Relaxed structures: Ni2GaAl

In Ni2GaAl, every Ga atom was replaced by Ti or Ag. Each began in the structure of Ni2GaAl, and the atoms and the lattice relaxed within its symmetry.

Ni2AgAl (Fm-3m), held on the lattice of Ni2GaAl, spin-polarized, relaxed in PBEsol (VASP):
{"group": "Fm-3m", "cell": {"a": 5.732}, "sites": [["Ag", "4a", 0, 0, 0], ["Al", "4b", 0, 0, 0.5], ["Ni", "8c", 0.25, 0.25, 0.25]]}
